Relaxed structures from a DFT study of As on Be's site in BeO (P63mc)

They can include metastable forms and reference structures, such as a clean host or a free molecule. Learned potentials proposed many of the starting structures, and made any amorphous part.

A periodic cell (1 As, 51 Be and 52 O atoms, charge -1), relaxed in HSE06:
104
Lattice="6.7271 6.991 0 -2.6908 9.3213 0 4.0363 2.3303 8.741" pbc="T T T"
Be 5.416 6.234 0.015
Be -1.407 8.568 0.013
As 0.019 1.201 0.156
O 1.336 3.881 1.645
O 0.001 6.207 1.642
O 1.345 8.546 1.648
O 4.05 8.543 1.644
O -0.019 10.859 1.643
O 2.701 10.877 1.649
O 5.39 10.877 1.643
O 4.02 3.868 1.651
O 2.695 6.223 1.655
O 5.346 6.195 1.705
O -1.315 8.518 1.706
O 4.021 13.214 1.653
O 6.718 8.543 2.102
Be 2.672 3.099 2.171
Be 1.344 5.438 2.16
Be 4.018 5.419 2.195
Be 0.012 7.748 2.187
Be 2.691 7.774 2.174
Be 1.349 10.095 2.167
Be 4.054 10.1 2.173
Be 6.723 10.136 2.247
Be 2.684 12.432 2.179
Be 5.379 12.431 2.163
Be 4.034 14.765 2.191
Be 5.334 7.731 2.313
Be -1.312 10.051 2.309
O 2.682 3.105 3.832
O 1.341 5.45 3.805
O 4.024 5.426 3.844
O 0.01 7.758 3.838
O 2.688 7.782 3.819
O 1.351 10.097 3.81
O 4.044 10.098 3.826
O 2.687 12.433 3.83
O 5.382 12.435 3.813
O 4.045 14.771 3.827
O 8.113 7.743 3.917
O 5.331 7.754 3.92
O 6.716 10.152 3.897
Be 2.677 6.227 4.345
Be 2.694 10.866 4.342
Be 4.05 13.221 4.334
Be 1.335 3.913 4.361
Be 4.028 3.886 4.38
Be 5.382 6.204 4.381
Be 1.345 8.543 4.359
Be 4.015 8.552 4.405
Be 6.725 8.558 4.373
Be 0.019 10.871 4.378
Be 5.369 10.896 4.388
Be 6.729 13.205 4.358
Be 5.396 15.52 4.398
O 4.077 13.235 5.949
O 4.037 3.892 6.044
O 2.652 6.243 5.954
O 5.43 6.231 5.979
O 1.341 8.543 5.994
O 9.426 8.54 5.99
O 4.027 8.553 6.039
O 6.736 8.566 6.026
O 2.685 10.857 5.965
O 5.356 10.892 6.03
O 8.042 10.916 5.975
O 6.726 13.216 6.003
O 5.396 15.539 6.03
Be 2.63 3.111 6.474
Be 4.038 5.535 6.527
Be 1.343 10.089 6.527
Be 2.76 12.424 6.451
Be 8.077 12.452 6.533
Be 4.044 14.767 6.539
Be 2.684 7.773 6.57
Be 5.389 7.778 6.572
Be 8.079 7.777 6.571
Be 4.017 10.104 6.581
Be 6.71 10.117 6.553
Be 5.393 12.444 6.55
Be 6.732 14.764 6.553
O 4.037 5.927 7.994
O 9.078 9.989 8.031
O 3.057 12.301 7.994
O 6.724 5.441 8.187
O 8.065 7.736 8.217
O 2.628 7.851 8.212
O 5.444 7.852 8.213
O 4.027 10.073 8.22
O 6.663 10.136 8.203
O 5.464 12.45 8.203
O 8.094 12.452 8.187
O 6.717 14.759 8.203
O 8.047 17.049 8.151
Be 5.361 6.274 8.695
Be 4.037 8.549 8.72
Be 6.752 8.578 8.734
Be 5.344 10.883 8.73
Be 7.989 10.907 8.709
Be 4.124 13.22 8.701
Be 6.767 13.22 8.733
Be 9.447 13.272 8.696
Be 5.367 15.536 8.732
Be 8.044 15.556 8.73

A periodic cell (1 As, 51 Be and 52 O atoms, charge -2, net moment 1 μB), relaxed in HSE06:
104
Lattice="6.7271 6.991 0 -2.6908 9.3213 0 4.0363 2.3303 8.741" pbc="T T T"
Be -1.392 8.576 0.001
As 0.338 1.331 0.287
O 4.028 3.875 1.648
O 4.027 8.546 1.645
O 5.386 10.89 1.644
O 1.343 3.885 1.678
O 0.01 6.192 1.651
O 2.698 6.221 1.653
O 5.362 6.217 1.689
O -1.298 8.474 1.727
O 1.347 8.537 1.655
O 0.062 10.861 1.698
O 2.718 10.877 1.656
O 4.02 13.219 1.652
Be 2.686 3.094 2.184
Be 1.354 5.432 2.165
Be 4.031 5.428 2.176
Be 0.021 7.734 2.198
Be 2.69 7.773 2.17
O 6.635 8.589 2.198
Be 1.373 10.087 2.183
Be 4.061 10.094 2.17
Be 2.685 12.431 2.174
Be 5.379 12.437 2.163
Be 4.038 14.773 2.186
Be 5.314 7.75 2.293
Be -1.316 10.061 2.25
Be 6.713 10.156 2.277
O 2.683 3.107 3.84
O 4.022 5.424 3.832
O 1.343 5.457 3.811
O 2.684 7.78 3.822
O 1.36 10.081 3.82
O 4.053 10.092 3.825
O 2.688 12.428 3.822
O 5.38 12.44 3.813
O 4.036 14.775 3.824
O 5.302 7.736 3.935
O 8.114 7.739 3.9
O 0.013 7.752 3.851
O 6.715 10.184 3.926
Be 2.675 6.228 4.341
Be 6.715 8.556 4.332
Be 2.696 10.852 4.329
Be 4.049 13.227 4.323
Be 1.339 3.92 4.375
Be 4.023 3.883 4.375
Be 5.371 6.201 4.384
Be 1.345 8.538 4.371
Be 4.011 8.545 4.414
Be 0.015 10.865 4.371
Be 5.365 10.902 4.404
Be 6.727 13.204 4.37
Be 5.394 15.528 4.388
O 2.643 6.244 5.946
O 2.679 10.827 5.931
O 4.08 13.242 5.922
O 4.039 3.889 6.02
O 5.416 6.217 5.985
O 1.335 8.541 6.007
O 4.022 8.546 6.048
O 9.427 8.531 5.979
O 6.728 8.561 6.019
O 5.347 10.893 6.04
O 8.04 10.925 5.977
O 6.716 13.214 6.013
O 5.392 15.54 6.021
Be 2.754 12.402 6.404
Be 2.632 3.105 6.521
Be 4.018 5.509 6.515
Be 1.337 10.099 6.527
Be 8.069 12.446 6.54
Be 4.043 14.763 6.532
Be 2.679 7.77 6.575
Be 5.389 7.762 6.581
Be 8.077 7.785 6.573
Be 4.011 10.102 6.593
Be 6.715 10.111 6.561
Be 5.373 12.444 6.573
Be 6.723 14.764 6.557
O 3.126 12.201 7.876
O 3.975 5.897 7.98
O 9.032 9.962 8.008
O 6.746 5.434 8.168
O 8.06 7.728 8.213
O 5.429 7.8 8.219
O 2.62 7.853 8.216
O 4.037 10.036 8.229
O 6.639 10.12 8.206
O 5.463 12.45 8.221
O 8.076 12.453 8.188
O 6.722 14.766 8.205
O 8.051 17.085 8.16
Be 5.328 6.148 8.718
Be 4.047 8.523 8.727
Be 6.74 8.555 8.722
Be 9.464 8.646 8.738
Be 5.341 10.877 8.733
Be 8.012 10.875 8.696
Be 4.05 13.213 8.713
Be 6.756 13.217 8.738
Be 9.41 13.271 8.696
Be 5.367 15.54 8.723
Be 8.04 15.579 8.731

A periodic cell (1 As, 51 Be and 52 O atoms, charge -3), relaxed in HSE06:
104
Lattice="6.7271 6.991 0 -2.6908 9.3213 0 4.0363 2.3303 8.741" pbc="T T T"
Be 1.344 3.943 0.017
Be 0.024 6.204 0.006
Be 4.102 8.514 0.003
Be 2.718 10.838 0.002
Be 5.382 10.923 0.017
Be 1.31 13.134 0.021
Be 4.019 13.24 0.025
Be -0.579 10.993 0.189
As 0.001 1.899 0.71
O 5.312 6.15 1.649
O -1.278 8.472 1.649
O 4.027 3.846 1.682
O 1.447 4.074 1.715
O 0.021 6.235 1.676
O 2.719 6.269 1.681
O 1.35 8.554 1.675
O 4.013 8.554 1.71
O 2.711 10.884 1.673
O 5.298 11.08 1.698
O 4.006 13.271 1.681
O 0.012 10.855 1.758
Be 6.729 10.395 2.13
Be 2.674 3.108 2.232
Be 4.011 5.399 2.193
Be 1.39 5.535 2.225
Be 0.034 7.755 2.193
Be 2.689 7.805 2.205
Be 1.372 10.107 2.175
Be 4.069 10.121 2.197
Be 2.694 12.433 2.199
Be 5.352 12.542 2.222
Be 4.027 14.826 2.189
Be 5.273 7.638 2.298
O 6.751 7.987 2.45
Be -1.211 9.93 2.363
O 1.404 10.086 3.839
O 6.73 10.145 3.789
O 4.042 14.786 3.849
O 2.699 3.095 3.878
O 4.018 5.401 3.859
O 1.351 5.464 3.861
O 0.018 7.744 3.864
O 2.656 7.775 3.864
O 4.061 10.097 3.851
O 2.703 12.431 3.852
O 5.389 12.461 3.863
O 5.199 7.698 3.982
Be 6.733 8.47 4.008
O 5.572 16.993 4.009
Be 1.337 3.885 4.372
Be 4.036 3.869 4.42
Be 2.686 6.223 4.388
Be 5.361 6.193 4.424
Be 1.341 8.545 4.398
Be 3.985 8.546 4.443
Be 0.077 10.85 4.428
Be 2.722 10.86 4.369
Be 5.399 10.875 4.387
Be 4.049 13.228 4.386
Be 6.739 13.206 4.411
Be 5.413 15.497 4.459
O 2.678 6.23 5.998
O 5.417 6.197 6.026
O 1.34 8.534 6.044
O 6.747 8.54 6.046
O 2.702 10.822 5.974
O 5.385 10.862 6.019
O 8.054 10.897 5.979
O 4.072 13.217 5.986
O 6.746 13.208 6.036
O 6.776 17.824 6.019
O 4.048 3.877 6.056
O 4.021 8.541 6.071
O 5.389 15.49 6.082
Be 4.044 5.466 6.548
Be 2.755 12.38 6.545
Be 2.659 3.064 6.556
Be 2.688 7.769 6.598
Be 5.421 7.776 6.558
Be 8.067 7.765 6.57
Be 1.363 10.097 6.577
Be 4.05 10.097 6.59
Be 6.745 10.071 6.579
Be 5.391 12.414 6.63
Be 8.084 12.418 6.569
Be 4.033 14.72 6.602
Be 6.732 14.74 6.603
O 9.06 9.849 8.008
O 3.071 12.166 7.997
O 4.033 5.802 8.052
O 6.68 5.416 8.238
O 8.033 7.654 8.233
O 2.652 7.835 8.233
O 5.423 7.815 8.223
O 4.081 10.018 8.219
O 6.69 10.094 8.233
O 5.561 12.368 8.189
O 8.129 12.434 8.21
O 6.736 14.745 8.241
O 8.072 17.092 8.215
Be 9.368 8.526 8.709
Be 6.751 8.565 8.736
Be 2.751 10.854 8.71
Be 5.395 10.9 8.725

A periodic cell (1 As, 51 Be and 52 O atoms, charge -4, net moment 1 μB), relaxed in HSE06:
104
Lattice="6.7271 6.991 0 -2.6908 9.3213 0 4.0363 2.3303 8.741" pbc="T T T"
Be 5.553 10.347 0.112
Be -0.546 11.023 0.108
As -0.012 1.523 0.278
O 0.001 6.21 1.65
O 4.021 13.228 1.647
O 1.358 3.933 1.681
O 4.024 3.861 1.653
O 2.699 6.233 1.657
O 5.349 6.179 1.685
O -1.325 8.523 1.671
O 3.993 8.547 1.662
O 1.33 8.554 1.654
O 0.01 10.887 1.703
O 2.721 10.885 1.653
O 5.377 10.89 1.704
Be 1.354 10.109 2.137
Be 5.374 12.437 2.145
Be 2.675 3.112 2.195
Be 4.024 5.423 2.175
Be 1.348 5.462 2.167
Be 0 7.761 2.169
Be 2.676 7.785 2.174
Be 5.383 7.775 2.17
Be -1.333 10.088 2.24
Be 4.051 10.093 2.192
Be 2.693 12.433 2.164
Be 4.036 14.78 2.167
Be 6.734 10.139 2.255
O 6.743 8.574 2.502
O 2.683 3.109 3.84
O 4.015 5.415 3.824
O 1.35 5.481 3.806
O 0.012 7.749 3.832
O 2.666 7.788 3.822
O 1.381 10.093 3.797
O 4.051 10.098 3.837
O 2.694 12.433 3.813
O 5.372 12.465 3.814
O 4.043 14.781 3.809
O 5.248 7.709 3.919
O 8.198 7.68 3.936
O 6.72 10.27 3.945
Be 6.724 8.555 4.167
Be 2.677 6.241 4.341
Be 2.703 10.86 4.337
Be 4.049 13.237 4.335
Be 1.341 3.946 4.38
Be 4.03 3.88 4.373
Be 5.37 6.21 4.364
Be 1.339 8.549 4.365
Be 4.011 8.538 4.41
Be 0.038 10.848 4.367
Be 5.37 10.926 4.411
Be 6.728 13.21 4.369
Be 5.408 15.514 4.407
O 2.652 6.249 5.931
O 2.683 10.831 5.936
O 4.079 13.249 5.928
O 4.048 3.894 5.997
O 5.439 6.22 5.957
O 1.331 8.549 5.994
O 4.037 8.554 6.036
O 6.746 8.562 6.007
O 5.352 10.894 6.036
O 8.058 10.942 5.966
O 6.735 13.221 6
O 5.394 15.521 6.039
O 6.763 17.838 5.958
Be 2.642 3.09 6.498
Be 4.04 5.528 6.499
Be 1.348 10.103 6.535
Be 2.766 12.403 6.486
Be 8.092 12.452 6.547
Be 4.037 14.751 6.547
Be 2.701 7.772 6.623
Be 5.407 7.78 6.557
Be 8.08 7.789 6.572
Be 4.027 10.11 6.599
Be 6.732 10.104 6.559
Be 5.376 12.438 6.629
Be 6.735 14.757 6.563
O 4.02 6.066 7.909
O 8.897 9.821 7.909
O 3.238 12.153 7.899
O 6.688 5.445 8.184
O 8.044 7.664 8.221
O 5.456 7.847 8.211
O 2.628 7.981 8.176
O 4.066 10.036 8.226
O 6.631 10.103 8.213
O 5.603 12.396 8.183
O 8.132 12.405 8.181
O 6.735 14.76 8.204
O 8.048 17.136 8.168
Be 5.337 6.263 8.693
Be 4.02 8.526 8.7
Be 6.759 8.564 8.716
Be 9.45 8.634 8.731
Be 8.029 10.837 8.684
Be 2.702 10.923 8.695
Be 5.356 10.919 8.705
Be 6.801 13.193 8.718
Be 5.353 15.486 8.723
Be 8.065 15.591 8.712

A periodic cell (1 As, 51 Be and 52 O atoms, charge -5), relaxed in HSE06:
104
Lattice="6.7271 6.991 0 -2.6908 9.3213 0 4.0363 2.3303 8.741" pbc="T T T"
Be 0.007 6.204 0.021
Be 2.765 10.905 0
Be 5.501 10.484 0.072
O -1.357 8.554 1.592
O 0.017 10.887 1.614
Be 1.157 0.883 1.652
O 4.036 3.882 1.664
O 1.382 3.966 1.693
O -0.001 6.238 1.683
O 5.358 6.242 1.668
O 2.71 6.26 1.683
O 1.326 8.57 1.661
O 4.017 8.562 1.677
O 2.705 10.892 1.665
O 5.334 10.928 1.685
O 3.999 13.264 1.675
Be 6.725 10.032 1.834
Be 2.657 3.106 2.171
Be 4.029 5.446 2.192
Be 1.346 5.468 2.193
Be -0.03 7.806 2.178
Be 2.676 7.802 2.204
Be 1.317 10.118 2.171
Be 4.049 10.106 2.213
Be 2.69 12.444 2.182
Be 5.368 12.454 2.158
Be 4.027 14.818 2.174
Be 5.325 7.767 2.294
O 6.675 8.543 2.422
O 2.663 3.095 3.81
O 4.013 5.41 3.827
O 1.325 5.467 3.819
O -0.027 7.764 3.818
O 2.649 7.792 3.842
O 1.346 10.107 3.796
O 2.695 12.417 3.81
O 5.365 12.447 3.821
O 4.026 14.781 3.813
O 5.234 7.687 3.947
O 4.039 10.078 3.854
O 8.127 7.725 4.034
Be 6.762 8.568 4.016
O 6.707 10.198 4.016
Be 4.004 3.855 4.342
Be 2.686 10.841 4.345
Be 4.043 13.229 4.33
Be 1.308 3.904 4.38
Be 2.653 6.229 4.379
Be 5.353 6.187 4.422
Be 1.305 8.556 4.402
Be -0.025 10.851 4.383
Be 5.387 10.881 4.414
Be 6.711 13.214 4.367
Be 5.38 15.565 4.409
Be 3.996 8.51 4.468
O 4.041 3.784 5.917
O 2.586 6.205 5.924
O 2.688 10.787 5.938
O 4.074 13.221 5.927
O 5.449 6.156 6.016
O 9.429 8.539 5.992
O 1.226 8.599 5.969
O 8.054 10.916 5.995
O 6.701 13.208 6.011
O 5.38 15.507 6.047
O 4.072 8.503 6.086
O 6.738 8.548 6.136
O 5.344 10.887 6.064
Be 2.636 3.074 6.542
Be 1.322 10.078 6.522
Be 2.754 12.361 6.477
Be 8.077 12.44 6.529
Be 4.068 14.738 6.549
Be 5.447 7.755 6.623
Be 8.069 7.779 6.55
Be 4.029 10.061 6.607
Be 6.73 10.085 6.564
Be 5.368 12.429 6.585
Be 6.745 14.778 6.551
Be 4.186 5.26 6.754
Be 3.04 7.451 6.895
O 3.864 6.399 7.794
O 3.249 12.096 7.89
O 8.96 9.851 8.004
O 6.819 5.438 8.166
O 8.069 7.682 8.246
O 4.11 10.021 8.24
O 6.652 10.148 8.244
O 8.081 12.427 8.193
O 5.52 12.472 8.223
O 6.753 14.779 8.221
O 8.026 17.188 8.176
O 5.495 7.844 8.279
O 2.597 8.108 8.263
Be 2.735 10.854 8.649
As 4.22 4.18 8.727
Be 5.302 6.158 8.699
Be 6.773 8.582 8.737
Be 9.374 8.579 8.71
Be 5.365 10.906 8.728
Be 8.051 10.854 8.708
Be 4.045 13.208 8.664
Be 5.39 15.515 8.735
Be 8.033 15.655 8.735

A periodic cell (52 Be and 52 O atoms), relaxed in DD-RSH-CAM:
104
Lattice="6.7271 6.991 0 -2.6908 9.3213 0 4.0363 2.3303 8.741" pbc="T T T"
Be 0 1.554 0.001
Be 1.345 3.884 0.001
Be 0 6.214 0.001
Be 2.691 6.214 0.001
Be 5.382 6.214 0.001
Be -1.345 8.545 0.001
Be 1.345 8.545 0.001
Be 4.036 8.545 0.001
Be 0 10.875 0.001
Be 2.691 10.875 0.001
Be 5.382 10.875 0.001
Be 1.345 13.205 0.001
Be 4.036 13.205 0.001
O 1.345 3.884 1.651
O 4.036 3.884 1.651
O 0 6.214 1.651
O 2.691 6.214 1.651
O 5.382 6.214 1.651
O -1.345 8.545 1.651
O 1.345 8.545 1.651
O 4.036 8.545 1.651
O 6.727 8.545 1.651
O 0 10.875 1.651
O 2.691 10.875 1.651
O 5.382 10.875 1.651
O 4.036 13.205 1.651
Be 2.691 3.107 2.186
Be 1.345 5.438 2.186
Be 4.036 5.437 2.186
Be 0 7.768 2.186
Be 2.691 7.768 2.186
Be 5.382 7.768 2.186
Be -1.345 10.098 2.186
Be 1.345 10.098 2.186
Be 4.036 10.098 2.186
Be 6.727 10.098 2.186
Be 2.691 12.429 2.186
Be 5.382 12.428 2.186
Be 4.036 14.759 2.186
O 2.691 3.107 3.837
O 1.345 5.438 3.837
O 4.036 5.438 3.837
O 0 7.768 3.837
O 2.691 7.768 3.837
O 5.382 7.768 3.837
O 8.073 7.768 3.837
O 1.345 10.098 3.837
O 4.036 10.098 3.837
O 6.727 10.098 3.837
O 2.691 12.429 3.837
O 5.382 12.429 3.837
O 4.036 14.759 3.837
Be 1.345 3.884 4.371
Be 4.036 3.884 4.371
Be 2.691 6.214 4.371
Be 5.382 6.214 4.371
Be 1.345 8.545 4.371
Be 4.036 8.545 4.371
Be 6.727 8.545 4.371
Be 0 10.875 4.371
Be 2.691 10.875 4.371
Be 5.382 10.875 4.371
Be 4.036 13.205 4.371
Be 6.727 13.205 4.371
Be 5.382 15.536 4.371
O 4.036 3.884 6.022
O 2.691 6.214 6.022
O 5.382 6.214 6.022
O 1.345 8.545 6.022
O 4.036 8.545 6.022
O 6.727 8.545 6.022
O 9.418 8.545 6.022
O 2.691 10.875 6.022
O 5.382 10.875 6.022
O 8.072 10.875 6.022
O 4.036 13.205 6.022
O 6.727 13.205 6.022
O 5.382 15.536 6.022
Be 2.691 3.107 6.556
Be 4.036 5.438 6.556
Be 2.691 7.768 6.556
Be 5.382 7.768 6.556
Be 8.073 7.768 6.556
Be 1.345 10.098 6.556
Be 4.036 10.098 6.556
Be 6.727 10.098 6.556
Be 2.691 12.429 6.556
Be 5.382 12.429 6.556
Be 8.073 12.428 6.556
Be 4.036 14.759 6.556
Be 6.727 14.759 6.556
O 4.036 5.438 8.207
O 6.727 5.438 8.207
O 2.691 7.768 8.207
O 5.382 7.768 8.207
O 8.073 7.768 8.207
O 4.036 10.098 8.207
O 6.727 10.098 8.207
O 9.418 10.098 8.207
O 2.691 12.429 8.207
O 5.382 12.429 8.207
O 8.073 12.429 8.207
O 6.727 14.759 8.207
O 8.073 17.089 8.207

A periodic cell (1 As, 51 Be and 52 O atoms, charge +3), relaxed in DD-RSH-CAM:
104
Lattice="6.7271 6.991 0 -2.6908 9.3213 0 4.0363 2.3303 8.741" pbc="T T T"
Be 1.474 3.985 0.046
Be 5.354 6.059 0.046
Be 0.011 6.204 0.007
Be 2.693 6.232 0.007
Be -1.325 8.381 0.046
Be 1.328 8.538 0.007
Be 3.882 8.608 0.046
Be 0.145 10.927 0.046
Be 2.684 10.89 0.006
Be 5.26 10.975 0.046
Be 1.361 13.201 0.006
Be 4.025 13.192 0.005
O -1.343 8.54 1.649
O 4.029 8.546 1.649
O 5.382 10.883 1.649
O 1.347 3.888 1.651
O 4.03 3.879 1.658
O 0.001 6.213 1.651
O 2.691 6.218 1.653
O 5.373 6.212 1.652
O 1.341 8.544 1.651
O 6.727 8.545 1.651
O 0.003 10.871 1.652
O 2.697 10.874 1.652
O 4.033 13.211 1.652
Be 2.701 3.109 2.21
Be 4.011 5.421 2.196
Be 1.348 5.469 2.198
Be 0.021 7.747 2.206
Be 2.661 7.763 2.202
Be 1.376 10.084 2.199
Be 4.026 10.108 2.215
Be 2.695 12.426 2.189
Be 5.376 12.46 2.202
Be 4.035 14.744 2.212
Be 5.247 7.696 2.26
Be -1.215 10.017 2.263
Be 6.724 10.252 2.262
O 2.69 3.106 3.847
O 1.342 5.44 3.83
O 4.036 5.438 3.843
O -0.001 7.766 3.838
O 2.689 7.771 3.834
O 5.378 7.766 3.831
O 8.076 7.762 3.834
O 1.345 10.093 3.831
O 4.037 10.096 3.837
O 6.724 10.105 3.832
O 2.691 12.427 3.844
O 5.383 12.429 3.834
O 4.04 14.76 3.834
Be 4.04 3.883 4.304
Be 2.673 6.229 4.349
Be 2.69 10.857 4.348
Be 4.052 13.209 4.349
Be 1.336 3.902 4.36
Be 5.398 6.213 4.359
Be 1.341 8.54 4.374
Be 6.727 8.546 4.377
Be 4.023 8.55 4.383
Be 0.01 10.859 4.36
Be 5.367 10.884 4.384
Be 6.724 13.209 4.374
Be 5.387 15.519 4.385
O 4.035 3.884 6.038
O 2.686 6.218 6.011
O 5.387 6.216 6.012
O 1.344 8.547 6.026
O 4.036 8.543 6.025
O 6.728 8.547 6.016
O 9.416 8.54 6.012
O 2.688 10.869 6.011
O 5.378 10.876 6.025
O 8.067 10.88 6.011
O 4.04 13.207 6.012
O 6.728 13.205 6.026
O 5.379 15.534 6.027
Be 2.725 12.407 6.348
Be 2.655 3.088 6.353
Be 4.034 5.479 6.351
Be 2.687 7.781 6.542
Be 5.384 7.781 6.541
Be 8.061 7.758 6.542
Be 1.344 10.084 6.535
Be 4.043 10.089 6.542
Be 6.713 10.097 6.541
Be 5.394 12.425 6.542
Be 8.062 12.439 6.534
Be 4.048 14.761 6.536
Be 6.728 14.758 6.55
O 6.726 5.432 8.221
O 4.039 5.465 8.194
O 2.686 7.772 8.21
O 5.393 7.772 8.207
O 8.068 7.761 8.211
O 4.033 10.086 8.208
O 6.717 10.105 8.207
O 9.391 10.083 8.193
O 2.714 12.414 8.196
O 5.387 12.428 8.211
O 8.075 12.431 8.219
O 6.726 14.759 8.215
O 8.067 17.091 8.22
As 4.032 3.884 8.716

A periodic cell (1 As, 51 Be and 52 O atoms, net moment 1 μB), relaxed in DD-RSH-CAM:
104
Lattice="6.7271 6.991 0 -2.6908 9.3213 0 4.0363 2.3303 8.741" pbc="T T T"
As 0.019 1.257 0.107
O 4.024 3.88 1.65
O 0 6.219 1.643
O 4.043 8.549 1.644
O 1.344 8.552 1.644
O -0.013 10.869 1.644
O 2.699 10.884 1.649
O 5.387 10.89 1.648
O 4.025 13.224 1.648
O 1.337 3.889 1.651
O 2.692 6.225 1.651
O 5.357 6.22 1.666
O -1.33 8.548 1.661
O 6.715 8.564 2.03
Be 2.678 3.111 2.18
Be 1.344 5.448 2.174
Be 4.019 5.43 2.192
Be 0.01 7.763 2.186
Be 2.684 7.776 2.18
Be 1.354 10.1 2.175
Be 4.048 10.11 2.179
Be 2.686 12.438 2.181
Be 5.379 12.444 2.174
Be 4.033 14.771 2.183
Be 5.323 7.749 2.308
Be -1.301 10.072 2.305
Be 6.72 10.162 2.265
O 2.685 3.111 3.839
O 4.03 5.433 3.841
O 1.344 5.453 3.816
O 0.003 7.77 3.832
O 2.686 7.782 3.823
O 1.348 10.101 3.816
O 4.043 10.102 3.827
O 2.688 12.437 3.833
O 5.381 12.443 3.82
O 4.039 14.776 3.821
O 5.342 7.759 3.904
O 8.103 7.753 3.9
O 6.72 10.149 3.891
Be 2.694 10.869 4.342
Be 4.048 13.224 4.339
Be 1.337 3.915 4.368
Be 4.032 3.889 4.374
Be 2.68 6.23 4.353
Be 5.381 6.21 4.383
Be 1.342 8.549 4.36
Be 4.017 8.553 4.394
Be 6.723 8.561 4.379
Be 0.015 10.874 4.377
Be 5.371 10.899 4.383
Be 6.729 13.213 4.359
Be 5.389 15.526 4.391
O 2.667 6.244 5.975
O 5.41 6.228 5.994
O 9.418 8.537 5.997
O 1.337 8.554 6.004
O 4.029 8.55 6.028
O 6.731 8.562 6.025
O 2.691 10.855 5.973
O 5.364 10.892 6.024
O 8.051 10.907 5.989
O 4.069 13.227 5.965
O 6.732 13.218 6.007
O 5.385 15.532 6.025
O 4.038 3.885 6.06
Be 2.627 3.098 6.473
Be 4.034 5.524 6.535
Be 8.066 7.763 6.548
Be 1.343 10.099 6.528
Be 6.71 10.115 6.546
Be 2.766 12.407 6.454
Be 5.401 12.443 6.544
Be 8.079 12.451 6.536
Be 4.036 14.762 6.54
Be 2.679 7.784 6.555
Be 5.387 7.779 6.557
Be 4.034 10.095 6.553
Be 6.729 14.765 6.55
O 3.022 12.276 8.035
O 4.03 5.821 8.062
O 9.119 9.972 8.07
O 6.72 5.426 8.197
O 8.044 7.724 8.205
O 2.646 7.843 8.203
O 5.42 7.825 8.204
O 4.055 10.059 8.203
O 6.677 10.117 8.2
O 5.459 12.442 8.201
O 8.091 12.446 8.195
O 6.724 14.767 8.204
O 8.059 17.098 8.181
Be 5.373 6.279 8.71
Be 4.044 8.54 8.727
Be 9.359 8.485 8.734
Be 6.725 8.565 8.735
Be 2.738 10.81 8.727
Be 5.371 10.878 8.73
Be 7.978 10.898 8.719
Be 4.139 13.206 8.712
Be 6.762 13.221 8.734
Be 9.425 13.285 8.711
Be 5.364 15.521 8.734
Be 8.053 15.558 8.733

A periodic cell (1 As, 51 Be and 52 O atoms, charge -1), relaxed in DD-RSH-CAM:
104
Lattice="6.7271 6.991 0 -2.6908 9.3213 0 4.0363 2.3303 8.741" pbc="T T T"
Be 5.41 6.226 0.01
Be -1.4 8.566 0.009
As 0.019 1.188 0.157
O 1.334 3.881 1.646
O 0.002 6.207 1.645
O 1.346 8.547 1.648
O 4.05 8.543 1.643
O -0.018 10.859 1.643
O 2.701 10.877 1.648
O 5.391 10.881 1.645
O 4.02 3.869 1.651
O 2.694 6.224 1.655
O 5.347 6.194 1.707
O -1.315 8.516 1.709
O 4.022 13.214 1.653
O 6.72 8.539 2.093
Be 2.67 3.1 2.17
Be 1.344 5.437 2.161
Be 4.019 5.421 2.193
Be 0.011 7.75 2.188
Be 2.693 7.775 2.174
Be 1.349 10.096 2.169
Be 4.056 10.1 2.172
Be 6.721 10.13 2.247
Be 2.684 12.432 2.178
Be 5.38 12.432 2.165
Be 4.035 14.763 2.195
Be 5.336 7.733 2.317
Be -1.312 10.05 2.315
O 2.682 3.105 3.834
O 1.342 5.449 3.806
O 4.024 5.426 3.843
O 0.01 7.759 3.841
O 2.688 7.782 3.819
O 1.35 10.097 3.813
O 4.043 10.098 3.827
O 2.687 12.434 3.829
O 5.381 12.437 3.817
O 4.042 14.77 3.832
O 8.114 7.741 3.917
O 5.331 7.753 3.919
O 6.716 10.152 3.895
Be 2.676 6.227 4.347
Be 2.694 10.867 4.343
Be 4.049 13.221 4.338
Be 1.333 3.912 4.361
Be 4.027 3.887 4.379
Be 5.38 6.206 4.385
Be 1.345 8.543 4.361
Be 4.016 8.55 4.404
Be 6.725 8.558 4.373
Be 0.016 10.871 4.38
Be 5.37 10.895 4.385
Be 6.73 13.206 4.359
Be 5.395 15.52 4.4
O 4.037 3.89 6.04
O 2.654 6.246 5.955
O 5.426 6.231 5.98
O 1.336 8.546 5.995
O 9.425 8.541 5.992
O 4.027 8.553 6.039
O 6.736 8.567 6.026
O 2.687 10.856 5.965
O 5.36 10.892 6.028
O 8.046 10.914 5.974
O 4.076 13.232 5.952
O 6.729 13.214 6.005
O 5.392 15.536 6.032
Be 2.63 3.111 6.478
Be 4.037 5.538 6.534
Be 1.341 10.091 6.528
Be 6.712 10.118 6.55
Be 2.761 12.422 6.456
Be 5.395 12.444 6.548
Be 8.08 12.451 6.531
Be 4.039 14.767 6.541
Be 2.68 7.778 6.566
Be 5.39 7.779 6.571
Be 8.078 7.775 6.568
Be 4.02 10.104 6.577
Be 6.729 14.763 6.553
O 4.035 5.944 7.99
O 9.084 9.986 8.035
O 3.054 12.302 7.996
O 6.725 5.441 8.19
O 8.063 7.735 8.215
O 2.629 7.853 8.209
O 5.442 7.856 8.211
O 4.031 10.074 8.215
O 6.667 10.134 8.202
O 5.464 12.448 8.203
O 8.092 12.453 8.185
O 6.718 14.759 8.203
O 8.049 17.046 8.152
Be 5.355 6.279 8.689
Be 4.037 8.556 8.721
Be 6.747 8.575 8.733
Be 5.349 10.879 8.728
Be 7.991 10.904 8.702
Be 4.125 13.216 8.695
Be 6.765 13.219 8.73
Be 9.449 13.277 8.691
Be 5.366 15.536 8.73
Be 8.047 15.554 8.727
